Relaxed structures: Ga3P2As

Films of Ga3P2As with (010) faces were cut to different thicknesses. Each has the bulk's composition, and bare surfaces. Indices refer to the conventional cell of the ordered crystal (Imm2). On the cubic axes of the simpler crystal in which P and As aren't told apart, (010) is of the type {110}. The in-plane lattice was held at the bulk's, and all atoms relaxed.

The (010) surface of Ga3P2As (Imm2), 5.8 Å film, relaxed in PBEsol (VASP):
6
Lattice="3.8955 0 0 0 5.5076 0 0 0 17.0035" pbc="T T F"
P 1.948 4.107 6.343
Ga 0 5.274 6.865
As 0 1.58 8.502
Ga 1.948 3.066 8.502
Ga 0 5.274 10.138
P 1.948 4.107 10.66

The (010) surface of Ga3P2As (Imm2), 11.7 Å film, relaxed in PBEsol (VASP):
12
Lattice="3.8955 0 0 0 5.5076 0 0 0 22.8461" pbc="T T F"
P 1.948 4.053 6.332
Ga 0 5.177 6.938
Ga 1.948 2.929 8.415
As 0 1.48 8.531
P 1.948 4.211 10.422
Ga 0 0.05 10.541
Ga 1.948 2.804 12.305
P 0 1.457 12.424
As 1.948 4.234 14.315
Ga 0 0.175 14.432
Ga 1.948 2.423 15.908
P 0 1.299 16.514

The (010) surface of Ga3P2As (Imm2), 17.5 Å film, relaxed in PBEsol (VASP):
18
Lattice="3.8955 0 0 0 5.5076 0 0 0 28.6887" pbc="T T F"
P 1.948 4.022 6.337
Ga 0 5.149 6.935
Ga 1.948 2.903 8.424
As 0 1.454 8.523
P 1.948 4.18 10.435
Ga 0 0.019 10.525
Ga 1.948 2.781 12.332
P 0 1.439 12.396
Ga 0 0.119 14.344
As 1.948 4.179 14.344
P 0 1.439 16.293
Ga 1.948 2.781 16.357
Ga 0 0.019 18.164
P 1.948 4.18 18.253
As 0 1.454 20.166
Ga 1.948 2.903 20.265
Ga 0 5.149 21.754
P 1.948 4.022 22.351
